Relaxed structures: MnFe4Pt4Ni

In MnFe4Pt4Ni, every Pt atom was replaced by Co or Pd. Each began in the structure of MnFe4Pt4Ni, and the atoms and the lattice relaxed within its symmetry.

MnFe4Pt4Ni (P4mm), spin-polarized, relaxed in PBEsol (VASP):
{"group": "P4mm", "cell": {"a": 2.682, "c": 18.181}, "sites": [["Fe", "1a", 0, 0, 0.1901], ["Fe", "1a", 0, 0, 0.3947], ["Fe", "1a", 0, 0, 0.5995], ["Fe", "1a", 0, 0, 0.8045], ["Mn", "1a", 0, 0, 0.0116], ["Ni", "1b", 0.5, 0.5, 0.102], ["Pt", "1b", 0.5, 0.5, 0.2919], ["Pt", "1b", 0.5, 0.5, 0.497], ["Pt", "1b", 0.5, 0.5, 0.7022], ["Pt", "1b", 0.5, 0.5, 0.9066]]}

MnFe4Co4Ni (P4mm), held on the lattice of MnFe4Pt4Ni, spin-polarized, relaxed in PBEsol (VASP):
{"group": "P4mm", "cell": {"a": 2.682, "c": 18.181}, "sites": [["Co", "1b", 0.5, 0.5, 0.3073], ["Co", "1b", 0.5, 0.5, 0.5004], ["Co", "1b", 0.5, 0.5, 0.697], ["Co", "1b", 0.5, 0.5, 0.8895], ["Fe", "1a", 0, 0, 0.2074], ["Fe", "1a", 0, 0, 0.4037], ["Fe", "1a", 0, 0, 0.5987], ["Fe", "1a", 0, 0, 0.7927], ["Mn", "1a", 0, 0, 0.9968], ["Ni", "1b", 0.5, 0.5, 0.1066]]}
